Tetragonal Gd8O8S3Te from first principles

The starting structure is that of La8O8SeTe3 (P4/mmm), with La replaced by Gd, Te replaced by S, and Se replaced by Te.

Method
VASP relaxed the atoms and the lattice in PBE+U, with PBE PAW potentials (O, S, Te, Gd), a 520 eV cutoff, Gaussian smearing of 0.05 eV, U = 6 eV on Gd f and 6×6×1 k-points along the computed cell's own vectors. The spins are collinear and spin–orbit coupling is left out, so no moment has an orbital part. An atom's moment is the part within a sphere round it, so the atoms' moments needn't add up to the cell's. In a test, a search of spin orders like the one below ended with antiparallel spins for three in four known antiferromagnets, and with parallel ones for seven in eight ferromagnets.

Computing times, on virtual CPUs of a shared Intel Xeon server
Method | k-points | Work | Runs | Total CPU time
PBE+U (VASP) | 6×6×1 | 1 cell of 20 atoms, relaxed | 7 | 25 h
A total includes any relaxation, mostly from another method's geometry, and further runs for band edges, spin states, other properties or references, whose cells and meshes can differ.

A machine-learned potential finds that the relaxed structure, once disturbed, distorts and gains about 48 meV per atom or more. The PBE+U formation energy is against the pure elements, each relaxed by the same method. It includes the fitted corrections of Wang et al. (2021) that the Materials Project uses: −0.687 eV for each O, −0.503 eV for each S and −0.422 eV for each Te. In a test on known compounds, such values lay typically 0.05 eV per atom from measured enthalpies, and over 0.18 in one case of ten. It doesn't show whether the crystal is stable against other compounds.

Results
Property | Method and value
Net spin moment of the 20-atom cell | PBE+U gives 0.00 μB
Formation energy | PBE+U gives −3.325 eV/atom
Volume | PBE+U gives 18.49 Å³ per atom

In PBE+U the state given has antiparallel spins that cancel, and a gap at the computed k-points. Its spins started with sizes of 7 μB on Gd. The crystal was first relaxed from a start with parallel spins, and two other patterns of signs were then tried at that geometry. The lower lay 2 meV per atom of Gd below the first state, so it was relaxed in its turn and is the one given. The first had parallel spins, with a net moment of 56.00 μB for this cell. So small a difference leaves the true order open. The relaxation kept the symmetry of the atoms and their starting spins. Any distortions of under 0.02 Å were then averaged out.

Structure
The crystal is tetragonal (P4/mmm). Its 20-atom cell in fractional coordinates:
a, b, c = 3.876, 3.876, 24.613 Å; α, β, γ = 90°, 90°, 90°
O 0.5 0 0.1316
O 0 0.5 0.3773
O 0.5 0 0.6227
O 0 0.5 0.8684
O 0 0.5 0.1316
O 0.5 0 0.3773
O 0 0.5 0.6227
O 0.5 0 0.8684
S 0.5 0.5 0.2544
S 0 0 0.5
S 0.5 0.5 0.7456
Te 0 0 0
Gd 0.5 0.5 0.0837
Gd 0 0 0.3295
Gd 0.5 0.5 0.575
Gd 0 0 0.8207
Gd 0 0 0.1793
Gd 0.5 0.5 0.425
Gd 0 0 0.6705
Gd 0.5 0.5 0.9163

Spin moments in μB, in the same order of atoms:
PBE+U: 0.00 0.00 0.00 0.00 0.00 0.00 0.00 0.00 0.00 0.00 0.00 0.00 6.85 6.85 6.85 6.85 −6.85 −6.85 −6.85 −6.85